Magnetic moments of DyPr4Fe25 (Cmmm)

The starting structure is that of Y4ZrNi25 (Cmmm), with Y replaced by Pr, Ni replaced by Fe, and Zr replaced by Dy.

VASP relaxed the atoms and the lattice in PBE, with PBE PAW potentials (Fe_pv, Pr_3, Dy_3), a 520 eV cutoff, Gaussian smearing of 0.1 eV and 7×5×5 k-points along the computed cell's own vectors. The spins are collinear and spin–orbit coupling is left out, so no moment has an orbital part. An atom's moment is the part within a sphere round it, so the atoms' moments needn't add up to the cell's. In a test, such moments on V to Ni lay typically 0.2 to 0.4 μB from measured ordered moments.

Computing times, on virtual CPUs of a shared Intel Xeon server
Method | k-points | Work | Runs | Total CPU time
PBE (VASP) | 7×5×5 | 1 cell of 30 atoms, relaxed | 2 | 24 h
A total includes any relaxation, mostly from another method's geometry, and further runs for band edges, spin states, other properties or references, whose cells and meshes can differ.

The 4f electrons of Pr are frozen in the core, as in Pr³⁺, so no computed moment includes theirs. By Hund's rules the free ion has 3.2 μB, from spin and orbit together, and a crystal's field can lower that. The 4f electrons of Dy are frozen in the core, as in Dy³⁺, so no computed moment includes theirs. By Hund's rules the free ion has 10 μB, from spin and orbit together, and a crystal's field can lower that. The PBE formation energy is against the pure elements, each relaxed by the same method, and has no fitted corrections. In a test on known compounds, such values lay typically 0.05 eV per atom from measured enthalpies, and over 0.18 in one case of ten.

The crystal is orthorhombic (Cmmm). Its 30-atom cell in extended XYZ format, in Å:
30
Lattice="0 0 -3.9196 -5.1377 0 0 -2.5688 22.219 0" pbc="T T T"
Fe -2.569 2.89 0
Fe -5.138 7.374 0
Fe -2.569 11.854 0
Fe -5.138 16.336 0
Fe -2.569 20.791 0
Fe -5.138 1.428 0
Fe -2.569 5.883 0
Fe -5.138 10.365 0
Fe -2.569 14.845 0
Fe -5.138 19.329 0
Fe 0 0 -1.96
Fe -2.569 4.39 -1.96
Fe -5.138 8.869 -1.96
Fe -2.569 13.35 -1.96
Fe -5.138 17.829 -1.96
Fe -3.839 2.147 -1.96
Fe -1.286 6.631 -1.96
Fe -3.853 11.109 -1.96
Fe -6.421 15.588 -1.96
Fe -3.867 20.072 -1.96
Fe -1.299 2.147 -1.96
Fe -3.852 6.631 -1.96
Fe -1.284 11.109 -1.96
Fe -3.854 15.588 -1.96
Fe -6.408 20.072 -1.96
Pr -5.138 4.393 0
Pr -2.569 8.87 0
Pr -5.138 13.349 0
Pr -2.569 17.826 0
Dy -2.569 0 0

Spin moments in μB, without the 4f electrons of Pr and Dy, in the same order of atoms:
PBE: 2.17 2.20 2.20 2.19 2.14 2.14 2.19 2.20 2.20 2.17 2.04 2.24 2.24 2.24 2.24 2.20 2.22 2.22 2.22 2.20 2.20 2.22 2.22 2.22 2.20 −0.25 −0.25 −0.25 −0.25 −0.41

Property | Method and value
Net spin moment of the 30-atom cell, without the 4f electrons of Pr and Dy | PBE gives 51.73 μB
Formation energy | PBE gives 0.041 eV/atom
Volume | PBE gives 14.91 Å³ per atom

In PBE the state given has antiparallel spins that don't cancel, and no gap or one of under 0.1 eV. Its spins started with sizes of 3 μB on Fe. The crystal was relaxed from a start with parallel spins. No other order was tried, so the true one is left open. The relaxation kept the symmetry of the atoms and their starting spins. Any distortions of under 0.02 Å were then averaged out.

As the formation energy is positive, the crystal is unstable against its elements in this method.